Relaxed structures: MgCd2CoO4

A uniaxial stress strained MgCd2CoO4 along [001]. Positive strain is tensile. Indices refer to the conventional cell of the ordered crystal (Cm). The atoms and the rest of the lattice relaxed, so that the only stress is the imposed one.

MgCd2CoO4 (Cm), spin-polarized, relaxed in r2SCAN:
{"group": "Cm", "cell": {"a": 5.887, "b": 3.404, "c": 11.119, "beta": 90.05}, "sites": [["Cd", "2a", 0.0001, 0, 0.7409], ["Cd", "2a", 0.3344, 0, 0.018], ["Co", "2a", 0.0009, 0, 0.2633], ["Mg", "2a", 0.333, 0, 0.485], ["O", "2a", 0.0005, 0, 0.9376], ["O", "2a", 0.3317, 0, 0.2177], ["O", "2a", 0.3336, 0, 0.6601], ["O", "2a", 0.4993, 0.5, 0.438]]}

MgCd2CoO4 (Cm), -1.5% uniaxial strain along [001], spin-polarized, relaxed in PBEsol:
{"group": "Cm", "cell": {"a": 5.87, "b": 3.393, "c": 10.975, "beta": 90.23}, "sites": [["Cd", "2a", 0.0006, 0, 0.7412], ["Cd", "2a", 0.3371, 0, 0.0187], ["Co", "2a", 0.0005, 0, 0.2615], ["Mg", "2a", 0.332, 0, 0.4823], ["O", "2a", 0.0027, 0, 0.9391], ["O", "2a", 0.3291, 0, 0.2229], ["O", "2a", 0.3335, 0, 0.6593], ["O", "2a", 0.4978, 0.5, 0.4355]]}

MgCd2CoO4 (Cm), -3% uniaxial strain along [001], spin-polarized, relaxed in PBEsol:
{"group": "Cm", "cell": {"a": 5.912, "b": 3.415, "c": 10.808, "beta": 90.26}, "sites": [["Cd", "2a", 0.1623, 0.5, 0.9821], ["Cd", "2a", 0.4992, 0.5, 0.2605], ["Co", "2a", 0.0002, 0, 0.7396], ["Mg", "2a", 0.1681, 0.5, 0.5197], ["O", "2a", 0.0021, 0, 0.5634], ["O", "2a", 0.1664, 0.5, 0.3399], ["O", "2a", 0.1716, 0.5, 0.7749], ["O", "2a", 0.4967, 0.5, 0.0593]]}

MgCd2CoO4 (Cm), -4.5% uniaxial strain along [001], spin-polarized, relaxed in PBEsol:
{"group": "Cm", "cell": {"a": 5.953, "b": 3.438, "c": 10.641, "beta": 90.34}, "sites": [["Cd", "2a", 0.001, 0, 0.7376], ["Cd", "2a", 0.3392, 0, 0.017], ["Co", "2a", 0.4984, 0.5, 0.2592], ["Mg", "2a", 0.3316, 0, 0.4781], ["O", "2a", 0.0047, 0, 0.9425], ["O", "2a", 0.3272, 0, 0.2276], ["O", "2a", 0.3337, 0, 0.661], ["O", "2a", 0.4975, 0.5, 0.4377]]}

MgCd2CoO4 (Cm), -4.5% uniaxial strain along [001], spin-polarized, relaxed in r2SCAN:
{"group": "Cm", "cell": {"a": 6.007, "b": 3.47, "c": 10.62, "beta": 90.08}, "sites": [["Cd", "2a", 0.0002, 0, 0.7352], ["Cd", "2a", 0.3349, 0, 0.0149], ["Co", "2a", 0.0002, 0, 0.26], ["Mg", "2a", 0.333, 0, 0.4792], ["O", "2a", 0.0011, 0, 0.9425], ["O", "2a", 0.331, 0, 0.2243], ["O", "2a", 0.3335, 0, 0.6629], ["O", "2a", 0.4994, 0.5, 0.4416]]}

MgCd2CoO4 (Cm), -4.5% uniaxial strain along [001], other dimensions held, spin-polarized, relaxed in PBEsol:
{"group": "Cm", "cell": {"a": 5.83, "b": 3.373, "c": 10.641, "beta": 90.21}, "sites": [["Cd", "2a", 0.3777, 0, 0.0207], ["Cd", "2a", 0.4883, 0.5, 0.7406], ["Co", "2a", 0.4853, 0.5, 0.2585], ["Mg", "2a", 0.3189, 0, 0.4789], ["O", "2a", 0.0421, 0, 0.9405], ["O", "2a", 0.3131, 0, 0.2259], ["O", "2a", 0.3233, 0, 0.6593], ["O", "2a", 0.4847, 0.5, 0.4363]]}
